Relaxed structures: Ga2SbBi

One point defect at a time was put into Ga2SbBi: Ga-on-Sb antisite; Bi vacancy; Sb-on-Bi antisite. The perfect cell has 32 atoms. Its lattice was held, and the atoms relaxed.

Ga2SbBi (P-4m2), relaxed in SOGGA (VASP):
{"group": "P-4m2", "cell": {"a": 4.391, "c": 6.169}, "sites": [["Bi", "1a", 0, 0, 0], ["Ga", "2g", 0, 0.5, 0.2576], ["Sb", "1c", 0.5, 0.5, 0.5]]}

A neutral Ga-on-Sb antisite in Ga2SbBi (P-4m2), 32-atom cell, relaxed in r2SCAN (VASP):
{"group": "I-42m", "cell": {"a": 12.501, "c": 12.458}, "sites": [["Bi", "16j", 0.0024, 0.2477, 0.7473], ["Ga", "2b", 0, 0, 0.5], ["Ga", "8i", 0.1176, 0.1176, 0.6099], ["Ga", "8i", 0.1245, 0.1245, 0.1235], ["Ga", "16j", 0.125, 0.3736, 0.3783], ["Sb", "2a", 0, 0, 0], ["Sb", "4c", 0, 0.5, 0], ["Sb", "8i", 0.2495, 0.2495, 0.5013]]}

A neutral Ga-on-Sb antisite in Ga2SbBi (P-4m2), 32-atom cell, relaxed in PBEsol (VASP):
{"group": "I-42m", "cell": {"a": 12.478, "c": 12.397}, "sites": [["Bi", "16j", 0.0027, 0.2478, 0.7472], ["Ga", "2b", 0, 0, 0.5], ["Ga", "8i", 0.1176, 0.1176, 0.6096], ["Ga", "8i", 0.1244, 0.1244, 0.1239], ["Ga", "16j", 0.125, 0.3736, 0.3784], ["Sb", "2a", 0, 0, 0], ["Sb", "4c", 0, 0.5, 0], ["Sb", "8i", 0.2496, 0.2496, 0.5016]]}

A neutral Ga-on-Sb antisite in Ga2SbBi (P-4m2), 32-atom cell, relaxed in SOGGA (VASP):
{"group": "I-42m", "cell": {"a": 12.419, "c": 12.338}, "sites": [["Bi", "16j", 0.0028, 0.2477, 0.7471], ["Ga", "2b", 0, 0, 0.5], ["Ga", "8i", 0.1175, 0.1175, 0.6094], ["Ga", "8i", 0.1245, 0.1245, 0.1238], ["Ga", "16j", 0.125, 0.3736, 0.3784], ["Sb", "2a", 0, 0, 0], ["Sb", "4c", 0, 0.5, 0], ["Sb", "8i", 0.2496, 0.2496, 0.5016]]}

A neutral Ga-on-Sb antisite in Ga2SbBi (P-4m2), 32-atom cell, relaxed in LDA (SIESTA):
{"group": "I-42m", "cell": {"a": 12.421, "c": 12.349}, "sites": [["Bi", "16j", 0.0027, 0.2477, 0.7473], ["Ga", "2b", 0, 0, 0.5], ["Ga", "8i", 0.1172, 0.1172, 0.6098], ["Ga", "8i", 0.1246, 0.1246, 0.1236], ["Ga", "16j", 0.125, 0.3736, 0.3784], ["Sb", "2a", 0, 0, 0], ["Sb", "4c", 0, 0.5, 0], ["Sb", "8i", 0.2494, 0.2494, 0.5016]]}

A neutral Bi vacancy in Ga2SbBi (P-4m2), 32-atom cell, spin-polarized, relaxed in r2SCAN (VASP):
{"group": "I-42m", "cell": {"a": 12.501, "c": 12.458}, "sites": [["Bi", "2b", 0, 0, 0.5], ["Bi", "4c", 0, 0.5, 0], ["Bi", "8i", 0.2244, 0.2244, 0.0065], ["Ga", "8i", 0.0793, 0.0793, 0.1382], ["Ga", "8i", 0.1376, 0.1376, 0.6189], ["Ga", "16j", 0.1251, 0.368, 0.872], ["Sb", "16j", 0.0007, 0.2472, 0.7442]]}

A neutral Bi vacancy in Ga2SbBi (P-4m2), 32-atom cell, spin-polarized, relaxed in PBEsol (VASP):
{"group": "I-42m", "cell": {"a": 12.478, "c": 12.397}, "sites": [["Bi", "2b", 0, 0, 0.5], ["Bi", "4c", 0, 0.5, 0], ["Bi", "8i", 0.2295, 0.2295, 0.0078], ["Ga", "8i", 0.0799, 0.0799, 0.116], ["Ga", "8i", 0.1338, 0.1338, 0.624], ["Ga", "16j", 0.1274, 0.3697, 0.8693], ["Sb", "16j", 0.0018, 0.2441, 0.2491]]}

A neutral Bi vacancy in Ga2SbBi (P-4m2), 32-atom cell, spin-polarized, relaxed in SOGGA (VASP):
{"group": "I-42m", "cell": {"a": 12.419, "c": 12.338}, "sites": [["Bi", "2b", 0, 0, 0.5], ["Bi", "4c", 0, 0.5, 0], ["Bi", "8i", 0.2283, 0.2283, 0.0081], ["Ga", "8i", 0.0788, 0.0788, 0.1146], ["Ga", "8i", 0.1342, 0.1342, 0.6238], ["Ga", "16j", 0.1271, 0.3692, 0.8691], ["Sb", "16j", 0.0026, 0.2433, 0.2489]]}

A neutral Bi vacancy in Ga2SbBi (P-4m2), 32-atom cell, spin-polarized, relaxed in LDA (SIESTA):
{"group": "I-42m", "cell": {"a": 12.421, "c": 12.349}, "sites": [["Bi", "2b", 0, 0, 0.5], ["Bi", "4c", 0, 0.5, 0], ["Bi", "8i", 0.2293, 0.2293, 0.0077], ["Ga", "8i", 0.0798, 0.0798, 0.1153], ["Ga", "8i", 0.1339, 0.1339, 0.6236], ["Ga", "16j", 0.1269, 0.3695, 0.8692], ["Sb", "16j", 0.0021, 0.2438, 0.2494]]}

A neutral Sb-on-Bi antisite in Ga2SbBi (P-4m2), 32-atom cell, relaxed in r2SCAN (VASP):
{"group": "I-42m", "cell": {"a": 12.501, "c": 12.458}, "sites": [["Bi", "2b", 0, 0, 0.5], ["Bi", "4c", 0, 0.5, 0], ["Bi", "8i", 0.2493, 0.2493, 0.0001], ["Ga", "8i", 0.1223, 0.1223, 0.1256], ["Ga", "8i", 0.1254, 0.1254, 0.6287], ["Ga", "16j", 0.125, 0.3744, 0.371], ["Sb", "2a", 0, 0, 0], ["Sb", "16j", 0, 0.2492, 0.249]]}

A neutral Sb-on-Bi antisite in Ga2SbBi (P-4m2), 32-atom cell, relaxed in PBEsol (VASP):
{"group": "I-42m", "cell": {"a": 12.478, "c": 12.397}, "sites": [["Bi", "2b", 0, 0, 0.5], ["Bi", "4c", 0, 0.5, 0], ["Bi", "8i", 0.2494, 0.2494, 0.0002], ["Ga", "8i", 0.1223, 0.1223, 0.1257], ["Ga", "8i", 0.1253, 0.1253, 0.6289], ["Ga", "16j", 0.1249, 0.3744, 0.3707], ["Sb", "2a", 0, 0, 0], ["Sb", "16j", 0.0001, 0.2491, 0.2489]]}

A neutral Sb-on-Bi antisite in Ga2SbBi (P-4m2), 32-atom cell, relaxed in SOGGA (VASP):
{"group": "I-42m", "cell": {"a": 12.419, "c": 12.338}, "sites": [["Bi", "2b", 0, 0, 0.5], ["Bi", "4c", 0, 0.5, 0], ["Bi", "8i", 0.2494, 0.2494, 0.0003], ["Ga", "8i", 0.1223, 0.1223, 0.1257], ["Ga", "8i", 0.1253, 0.1253, 0.6291], ["Ga", "16j", 0.125, 0.3743, 0.3707], ["Sb", "2a", 0, 0, 0], ["Sb", "16j", 0.0001, 0.2491, 0.2489]]}

A neutral Sb-on-Bi antisite in Ga2SbBi (P-4m2), 32-atom cell, relaxed in LDA (SIESTA):
{"group": "I-42m", "cell": {"a": 12.421, "c": 12.349}, "sites": [["Bi", "2b", 0, 0, 0.5], ["Bi", "4c", 0, 0.5, 0], ["Bi", "8i", 0.2495, 0.2495, 0.0003], ["Ga", "8i", 0.1223, 0.1223, 0.1256], ["Ga", "8i", 0.1253, 0.1253, 0.6291], ["Ga", "16j", 0.125, 0.3743, 0.3708], ["Sb", "2a", 0, 0, 0], ["Sb", "16j", 0.0001, 0.2491, 0.2489]]}
